Relaxed structures: Mn3Co

Biaxial strain was applied to Mn3Co in the (001) plane. Positive strain is tensile. The atoms and the rest of the lattice relaxed, so that the only stress is the imposed one.

Mn3Co (P4/mmm), +1% biaxial strain in the (001) plane, spin-polarized, relaxed in PBE (VASP) (doubtful):
{"group": "P4/mmm", "cell": {"a": 4.093, "c": 2.823}, "sites": [["Co", "1a", 0, 0, 0], ["Mn", "1c", 0.5, 0.5, 0], ["Mn", "2e", 0, 0.5, 0.5]]}

Mn3Co (P4/mmm), +2% biaxial strain in the (001) plane, spin-polarized, relaxed in PBE (VASP) (doubtful):
{"group": "P4/mmm", "cell": {"a": 4.134, "c": 2.801}, "sites": [["Co", "1a", 0, 0, 0], ["Mn", "1c", 0.5, 0.5, 0], ["Mn", "2e", 0, 0.5, 0.5]]}

Mn3Co (P4/mmm), +3% biaxial strain in the (001) plane, spin-polarized, relaxed in PBE (VASP) (doubtful):
{"group": "P4/mmm", "cell": {"a": 4.174, "c": 2.781}, "sites": [["Co", "1a", 0, 0, 0], ["Mn", "1c", 0.5, 0.5, 0], ["Mn", "2e", 0, 0.5, 0.5]]}

Mn3Co (P4/mmm), +3% biaxial strain in the (001) plane, other dimensions held, spin-polarized, relaxed in PBE (VASP) (doubtful):
{"group": "P4/mmm", "cell": {"a": 4.174, "c": 2.848}, "sites": [["Co", "1a", 0, 0, 0], ["Mn", "1c", 0.5, 0.5, 0], ["Mn", "2e", 0, 0.5, 0.5]]}
